BaFe2Al9 (P6/mmm)

The starting structure is Materials Project mp-16483.

Method
VASP relaxed the atoms and the lattice in PBE, with PBE PAW potentials (Al, Fe_pv, Ba_sv_GW), a 520 eV cutoff, Gaussian smearing of 0.1 eV and 4×4×7 k-points along the computed cell's own vectors. The spins are collinear and spin–orbit coupling is left out, so no moment has an orbital part. An atom's moment is the part within a sphere round it, so the atoms' moments needn't add up to the cell's.

Computing times, on virtual CPUs of a shared Intel Xeon server
Method | k-points | Work | Runs | Total CPU time
PBE (VASP) | 4×4×7 | 1 cell of 12 atoms, relaxed | 7 | 2 h
A total includes any relaxation, mostly from another method's geometry, and further runs for band edges, spin states, other properties or references, whose cells and meshes can differ.

The PBE formation energy is against the pure elements, each relaxed by the same method, and has no fitted corrections. In a test on known compounds, such values lay typically 0.05 eV per atom from measured enthalpies, and over 0.18 in one case of ten. It doesn't show whether the crystal is stable against other compounds.

Results
Net spin moment of the 12-atom cell: PBE gives 0.00 μB
Formation energy: PBE gives −0.324 eV/atom
Volume: PBE gives 18.20 Å³ per atom

In PBE the state given has no atom with a moment of 0.1 μB or more, and no gap or one of under 0.1 eV. Its spins started with sizes of 3 μB on Fe. The crystal was first relaxed from a start with parallel spins, and two other patterns of signs were then tried at that geometry. Both ended with much the same moments as the first. An order that wasn't tried may lie lower. The relaxation kept the symmetry of the atoms and their starting spins. Any distortions of under 0.02 Å were then averaged out.

Structure
The crystal is hexagonal, P6/mmm (No. 191), with a = 7.998 Å, c = 3.942 Å. These and the sites are of the conventional cell, and the computed one has 12 atoms.

Element | Site | Position | Spin moment in PBE (μB)
Al | 3f | 0, 1/2, 0 | 0.00
Al | 6m | 0.2162, 0.4325, 1/2 | 0.00
Fe | 2c | 1/3, 2/3, 0 | 0.00
Ba | 1a | 0, 0, 0 | 0.00

Experiment
The measured lattice constant a is 8.01867 Å at 300 K (Meier et al., 2021; the middle of 3 reports), while PBE gives 7.998 Å. The measured lattice constant c is 3.9337 Å at 295 K (Chen et al., 2025; one of 2 reports), while PBE gives 3.942 Å.